Computed properties of SrCoS2 (P4/nmm)

This crystal was derived from BaCoS2 (Cmme) by replacing Ba by Sr.

VASP relaxed the cell in r2SCAN, with PBE PAW potentials (S, Co, Sr_sv), a 520 eV cutoff, Gaussian smearing of 0.1 eV. A copy was also relaxed with PBEsol (VASP) and the machine-learned potential PET-OMat-S.

Computing times, on virtual CPUs of a shared Intel Xeon server
Method | k-points | One run
r2SCAN (VASP) | 9×9×5 | not given
r2SCAN (GPAW) | 9×9×5 | 4.5 min on 8 CPUs
PBEsol (VASP) | 9×9×5 | not given
PET-OMat-S | n/a | under 1 s on 1 CPU
PBEsol+DMFT (w2dynamics) | 8×8×4 | not given
One run is the wall time to compute the 8-atom cell from scratch, at fixed geometry with those k-points, plus any analysis of its bands, orbitals and charges, which differs between methods. DMFT's k-points and times are for primitive cells, which can have fewer atoms, and one run covers its bands and all the iterations of its loop.

The properties listed below are for a state with no moment on Co. The formation energy's elemental references include the S8 molecule. The density of states is a broadened average over interpolated bands, and can be 20% or more from the value at the Fermi level itself.

Tetragonal, P4/nmm (No. 129, origin choice 1), with a = 4.234 Å, c = 8.675 Å
S 2a (0, 0, 0), 2c (1/2, 0, 0.346)
Co 2c (1/2, 0, 0.085)
Sr 2c (0, 1/2, 0.306)

Property | r2SCAN | PBEsol | PET-OMat-S
Formation energy (eV/atom) | −1.299 | −1.235 | −1.147
Volume per atom (Å³) | 19.44 | 18.61 | 19.89
Bulk modulus (GPa) | n/a | n/a | 63
Density of states at E_F (states/eV per atom) | 0.58 | 0.63 | n/a

It has no band gap in r2SCAN, and the states at the Fermi level are mainly Co d. The hybrid HSE06 in the program VASP has no result, as it failed a test of convergence. Dynamical mean-field theory (PBEsol+DMFT in w2dynamics; U = 7.3 eV and J = 0.88 eV on Co d; a static U of 3 eV on S p) describes the paramagnet at 600 K. Such results depend on U and J, and some true Mott insulators stay metals. The paramagnet is a Fermi liquid. It has a mass enhancement of 1.9 and no large unscreened d moment.

At 0 K, PET-OMat-S finds no imaginary vibration in a supercell of 32 atoms.